Relaxed structures: SnGe2SiO8

In SnGe2SiO8, a fraction x of the Ge atoms was replaced by Hf. Every composition used one cell of 12 atoms with 2 of these sites, and the atoms and the lattice relaxed.

SnGe2SiO8 (Pmmm), relaxed in r2SCAN (VASP):
{"group": "Pmmm", "cell": {"a": 2.913, "b": 6.293, "c": 6.346}, "sites": [["Ge", "1f", 0.5, 0.5, 0], ["Ge", "1g", 0, 0.5, 0.5], ["O", "2o", 0.5, 0.2101, 0], ["O", "2p", 0.5, 0.2984, 0.5], ["O", "2q", 0, 0, 0.3247], ["O", "2r", 0, 0.5, 0.1957], ["Si", "1d", 0.5, 0, 0.5], ["Sn", "1a", 0, 0, 0]]}

SnHfGeSiO8 (Pmmm), unstable to distortion according to a learned potential, relaxed in PBE (VASP) (doubtful: the cells may differ in a second way, such as a distortion that only some of them made, so their differences needn't come from the stated change):
{"group": "Pmmm", "cell": {"a": 3.022, "b": 6.563, "c": 6.621}, "sites": [["Ge", "1g", 0, 0.5, 0.5], ["Hf", "1d", 0.5, 0, 0.5], ["O", "2m", 0, 0.3265, 0], ["O", "2n", 0, 0.2102, 0.5], ["O", "2s", 0.5, 0, 0.1966], ["O", "2t", 0.5, 0.5, 0.2994], ["Si", "1f", 0.5, 0.5, 0], ["Sn", "1a", 0, 0, 0]]}

SnHfGeSiO8 (Pmmm), unstable to distortion according to a learned potential, relaxed in r2SCAN (VASP) (doubtful: the cells may differ in a second way, such as a distortion that only some of them made, so their differences needn't come from the stated change):
{"group": "Pmmm", "cell": {"a": 2.993, "b": 6.484, "c": 6.538}, "sites": [["Ge", "1g", 0, 0.5, 0.5], ["Hf", "1d", 0.5, 0, 0.5], ["O", "2m", 0, 0.3257, 0], ["O", "2n", 0, 0.2115, 0.5], ["O", "2s", 0.5, 0, 0.1962], ["O", "2t", 0.5, 0.5, 0.2991], ["Si", "1f", 0.5, 0.5, 0], ["Sn", "1a", 0, 0, 0]]}

SnHf2SiO8 (Pmmm), relaxed in PBE (VASP):
{"group": "Pmmm", "cell": {"a": 3.107, "b": 6.65, "c": 6.752}, "sites": [["Hf", "1f", 0.5, 0.5, 0], ["Hf", "1g", 0, 0.5, 0.5], ["O", "2o", 0.5, 0.1954, 0], ["O", "2p", 0.5, 0.283, 0.5], ["O", "2q", 0, 0, 0.3255], ["O", "2r", 0, 0.5, 0.1972], ["Si", "1d", 0.5, 0, 0.5], ["Sn", "1a", 0, 0, 0]]}

SnHf2SiO8 (Pmmm), relaxed in r2SCAN (VASP):
{"group": "Pmmm", "cell": {"a": 3.083, "b": 6.571, "c": 6.676}, "sites": [["Hf", "1f", 0.5, 0.5, 0], ["Hf", "1g", 0, 0.5, 0.5], ["O", "2o", 0.5, 0.1947, 0], ["O", "2p", 0.5, 0.2815, 0.5], ["O", "2q", 0, 0, 0.3243], ["O", "2r", 0, 0.5, 0.1975], ["Si", "1d", 0.5, 0, 0.5], ["Sn", "1a", 0, 0, 0]]}
